Hexagonal YRu3Pb2 from first principles

YRu3Pb2 was built from YRu3Sn2 (P6/mmm; itself made from YRu3Si2 by substitution) by replacing Sn by Pb.

PBEsol: plane-wave DFT (Quantum ESPRESSO), gave the structure
PET-OMat-S: machine-learned potential, relaxed for itself
r2SCAN: meta-GGA DFT (VASP), at the PBEsol geometry

Computing times, on virtual CPUs of a shared server
Method | k-points | One run
PBEsol (Quantum ESPRESSO) | 8×8×9 | 5.6 min on 8 CPUs
r2SCAN (VASP) | 8×8×9 | not given
PET-OMat-S | n/a | under 1 s on 1 CPU
One run is the wall time to compute the 6-atom cell from scratch, at fixed geometry with those k-points, plus any analysis of its bands, orbitals and charges, which differs between methods.

A machine-learned potential finds that this structure, once disturbed, distorts and gains at least 105 meV per atom. The density of states is a broadened average over interpolated bands, and can be 20% or more from the value at the Fermi level itself. The spins were started parallel, and another order may lie lower.

The crystal is hexagonal (P6/mmm). Its primitive cell in extended XYZ format, in Å:
6
Lattice="5.7054 0 0 -2.8527 4.941 0 0 0 4.2386" pbc="T T T"
Y 0 0 0
Ru 1.426 2.47 2.119
Ru 2.853 0 2.119
Ru -1.426 2.47 2.119
Pb 2.853 1.647 0
Pb 0 3.294 0

Property | Method and value
Formation energy (eV/atom) | PBEsol gives 0.304, PET-OMat-S gives 0.301
Spin moment per atom (μB) | PBEsol gives 0.11, r2SCAN gives 0.29
Volume per atom (Å³) | PBEsol gives 19.91, PET-OMat-S gives 20.71
Bulk modulus (GPa) | PET-OMat-S gives 123
Density of states at E_F (states/eV per atom) | PBEsol gives 1.07, r2SCAN gives 0.90

It has no band gap in PBEsol, and the states at the Fermi level are mainly Ru d.

At 0 K, PET-OMat-S finds it unstable, with imaginary vibration at the zone centre (down to 95i cm⁻¹). In PBEsol it is unstable against its elements.